Relaxed structures: Ba2YNbO6

Biaxial strain was applied to Ba2YNbO6 in the (111) plane. Positive strain is tensile. The atoms and the rest of the lattice relaxed, so that the only stress is the imposed one.

Ba2YNbO6 (Fm-3m), relaxed in LAK (VASP):
{"group": "Fm-3m", "cell": {"a": 8.563}, "sites": [["Ba", "8c", 0.25, 0.25, 0.25], ["Nb", "4b", 0, 0, 0.5], ["O", "24e", 0, 0, 0.263], ["Y", "4a", 0, 0, 0]]}

Ba2YNbO6 (Fm-3m), relaxed in rev-vdW-DF2 (CP2K):
{"group": "Fm-3m", "cell": {"a": 8.506}, "sites": [["Ba", "8c", 0.25, 0.25, 0.25], ["Nb", "4b", 0, 0, 0.5], ["O", "24e", 0, 0, 0.2636], ["Y", "4a", 0, 0, 0]]}

Ba2YNbO6 (Fm-3m), -2% biaxial strain in the (111) plane, relaxed in PBEsol (VASP):
{"group": "R-3m", "cell": {"a": 5.825, "c": 14.837}, "sites": [["Ba", "6c", 0, 0, 0.2477], ["Nb", "3b", 0, 0, 0.5], ["O", "18h", 0.0149, 0.5074, 0.2443], ["Y", "3a", 0, 0, 0]]}

Ba2YNbO6 (Fm-3m), -2% biaxial strain in the (111) plane, relaxed in LAK (VASP):
{"group": "R-3m", "cell": {"a": 5.934, "c": 15.083}, "sites": [["Ba", "6c", 0, 0, 0.2485], ["Nb", "3b", 0, 0, 0.5], ["O", "18h", 0.0145, 0.5073, 0.2448], ["Y", "3a", 0, 0, 0]]}

Ba2YNbO6 (Fm-3m), -2% biaxial strain in the (111) plane, relaxed in rev-vdW-DF2 (CP2K):
{"group": "R-3m", "cell": {"a": 5.895, "c": 14.973}, "sites": [["Ba", "6c", 0, 0, 0.2489], ["Nb", "3b", 0, 0, 0.5], ["O", "18h", 0.0158, 0.5079, 0.2448], ["Y", "3a", 0, 0, 0]]}

Ba2YNbO6 (Fm-3m), -1% biaxial strain in the (111) plane, relaxed in PBEsol (VASP):
{"group": "R-3m", "cell": {"a": 5.885, "c": 14.693}, "sites": [["Ba", "6c", 0, 0, 0.2489], ["Nb", "3b", 0, 0, 0.5], ["O", "18h", 0.0165, 0.5083, 0.2449], ["Y", "3a", 0, 0, 0]]}

Ba2YNbO6 (Fm-3m), -1% biaxial strain in the (111) plane, relaxed in LAK (VASP):
{"group": "R-3m", "cell": {"a": 5.995, "c": 14.954}, "sites": [["Ba", "6c", 0, 0, 0.2492], ["Nb", "3b", 0, 0, 0.5], ["O", "18h", 0.0159, 0.508, 0.2452], ["Y", "3a", 0, 0, 0]]}

Ba2YNbO6 (Fm-3m), -1% biaxial strain in the (111) plane, relaxed in rev-vdW-DF2 (CP2K):
{"group": "R-3m", "cell": {"a": 5.955, "c": 14.849}, "sites": [["Ba", "6c", 0, 0, 0.2494], ["Nb", "3b", 0, 0, 0.5], ["O", "18h", 0.017, 0.5085, 0.2451], ["Y", "3a", 0, 0, 0]]}

Ba2YNbO6 (Fm-3m), +1% biaxial strain in the (111) plane, relaxed in PBEsol (VASP):
{"group": "R-3m", "cell": {"a": 6.003, "c": 14.436}, "sites": [["Ba", "6c", 0, 0, 0.251], ["Nb", "3b", 0, 0, 0.5], ["O", "18h", 0.0196, 0.5098, 0.246], ["Y", "3a", 0, 0, 0]]}

Ba2YNbO6 (Fm-3m), +1% biaxial strain in the (111) plane, relaxed in LAK (VASP):
{"group": "R-3m", "cell": {"a": 6.116, "c": 14.717}, "sites": [["Ba", "6c", 0, 0, 0.2507], ["Nb", "3b", 0, 0, 0.5], ["O", "18h", 0.0187, 0.5093, 0.2461], ["Y", "3a", 0, 0, 0]]}

Ba2YNbO6 (Fm-3m), +1% biaxial strain in the (111) plane, relaxed in rev-vdW-DF2 (CP2K):
{"group": "R-3m", "cell": {"a": 6.075, "c": 14.626}, "sites": [["Ba", "6c", 0, 0, 0.2505], ["Nb", "3b", 0, 0, 0.5], ["O", "18h", 0.0192, 0.5096, 0.2458], ["Y", "3a", 0, 0, 0]]}

Ba2YNbO6 (Fm-3m), +2% biaxial strain in the (111) plane, relaxed in PBEsol (VASP):
{"group": "R-3m", "cell": {"a": 6.063, "c": 14.32}, "sites": [["Ba", "6c", 0, 0, 0.2518], ["Nb", "3b", 0, 0, 0.5], ["O", "18h", 0.0211, 0.5106, 0.2465], ["Y", "3a", 0, 0, 0]]}

Ba2YNbO6 (Fm-3m), +2% biaxial strain in the (111) plane, relaxed in LAK (VASP):
{"group": "R-3m", "cell": {"a": 6.176, "c": 14.608}, "sites": [["Ba", "6c", 0, 0, 0.2513], ["Nb", "3b", 0, 0, 0.5], ["O", "18h", 0.02, 0.51, 0.2465], ["Y", "3a", 0, 0, 0]]}

Ba2YNbO6 (Fm-3m), +2% biaxial strain in the (111) plane, relaxed in rev-vdW-DF2 (CP2K):
{"group": "R-3m", "cell": {"a": 6.135, "c": 14.526}, "sites": [["Ba", "6c", 0, 0, 0.251], ["Nb", "3b", 0, 0, 0.5], ["O", "18h", 0.0203, 0.5102, 0.2461], ["Y", "3a", 0, 0, 0]]}

Ba2YNbO6 (Fm-3m), +2% biaxial strain in the (111) plane, other dimensions held, relaxed in PBEsol (VASP):
{"group": "R-3m", "cell": {"a": 6.063, "c": 14.56}, "sites": [["Ba", "6c", 0, 0, 0.2514], ["Nb", "3b", 0, 0, 0.5], ["O", "18h", 0.0207, 0.5103, 0.2459], ["Y", "3a", 0, 0, 0]]}

Ba2YNbO6 (Fm-3m), +2% biaxial strain in the (111) plane, other dimensions held, relaxed in LAK (VASP):
{"group": "R-3m", "cell": {"a": 6.176, "c": 14.832}, "sites": [["Ba", "6c", 0, 0, 0.251], ["Nb", "3b", 0, 0, 0.5], ["O", "18h", 0.0196, 0.5098, 0.246], ["Y", "3a", 0, 0, 0]]}

Ba2YNbO6 (Fm-3m), +2% biaxial strain in the (111) plane, other dimensions held, relaxed in rev-vdW-DF2 (CP2K):
{"group": "R-3m", "cell": {"a": 6.135, "c": 14.734}, "sites": [["Ba", "6c", 0, 0, 0.2507], ["Nb", "3b", 0, 0, 0.5], ["O", "18h", 0.0201, 0.5101, 0.2457], ["Y", "3a", 0, 0, 0]]}
